Crystal record: MgZnCr2O6 (R3)

The starting structure is that of MgZnTi2O6 (R3), with Ti replaced by Cr.

VASP relaxed the atoms and the lattice in PBE+U, with PBE PAW potentials (O, Mg, Cr_pv, Zn), a 520 eV cutoff, Gaussian smearing of 0.05 eV, U = 3.7 eV on Cr d and 6×6×6 k-points along the computed cell's own vectors. r2SCAN was run once at that geometry, with no U, from the same starting spins. Its potential for Cr has the 3p shell in the core. The spins are collinear and spin–orbit coupling is left out, so no moment has an orbital part. An atom's moment is the part within a sphere round it, so the atoms' moments needn't add up to the cell's. In a test, such moments on V to Ni lay typically 0.2 to 0.4 μB from measured ordered moments. In a test, a search of spin orders like the one below ended with antiparallel spins for three in four known antiferromagnets, and with parallel ones for seven in eight ferromagnets.

Computing times, on virtual CPUs of a shared Intel Xeon server
Method | k-points | Work | Runs | Total CPU time
PBE+U (VASP) | 6×6×6 | 1 cell of 10 atoms, relaxed | 16 | 5.6 h
r2SCAN (VASP) | 6×6×6 | 1 cell of 10 atoms, fixed geometry | 1 | 12 min
A total includes any relaxation, mostly from another method's geometry, and further runs for band edges, spin states, other properties or references, whose cells and meshes can differ.

The PBE+U formation energy is against the pure elements, each relaxed by the same method but with no U on Cr. It includes the fitted corrections of Wang et al. (2021) that the Materials Project uses: −0.687 eV for each O and −1.999 eV for each Cr. In a test on known compounds, such values lay typically 0.05 eV per atom from measured enthalpies, and over 0.18 in one case of ten. It doesn't show whether the crystal is stable against other compounds.

Net spin moment of the 10-atom cell: PBE+U gives 4.00 μB, r2SCAN gives 4.00 μB
Formation energy: PBE+U gives −2.155 eV/atom
Volume: PBE+U gives 10.28 Å³ per atom

In PBE+U the state given has parallel spins, and a gap at the computed k-points. Its spins started with sizes of 4 μB on Cr. The crystal was first relaxed from a start with parallel spins, and two other patterns of signs were then tried at that geometry. The first state is the one given. The nearest other had antiparallel spins that cancel, and lay 4 meV per atom of Cr above it. So small a difference leaves the true order open. The relaxation kept the symmetry of the atoms and their starting spins. Any distortions of under 0.02 Å were then averaged out.

The crystal is trigonal (R3). Its 10-atom cell in POSCAR format:
MgZnCr2O6
1.0
2.5245 1.4575 4.6557
-2.5245 1.4575 4.6557
0 -2.915 4.6557
O Mg Cr Zn
6 1 2 1
Direct
0.4354 0.7812 0.0419
0.0419 0.4354 0.7812
0.7812 0.0419 0.4354
0.5599 0.2256 0.9378
0.9378 0.5599 0.2256
0.2256 0.9378 0.5599
0.6426 0.6426 0.6426
0.8464 0.8464 0.8464
0.1569 0.1569 0.1569
0.3723 0.3723 0.3723

Spin moments in μB, in the same order of atoms:
PBE+U: −0.05 −0.05 −0.05 −0.06 −0.06 −0.06 0.01 2.12 2.14 0.01
r2SCAN: −0.06 −0.06 −0.06 −0.13 −0.13 −0.13 0.01 2.19 2.31 0.00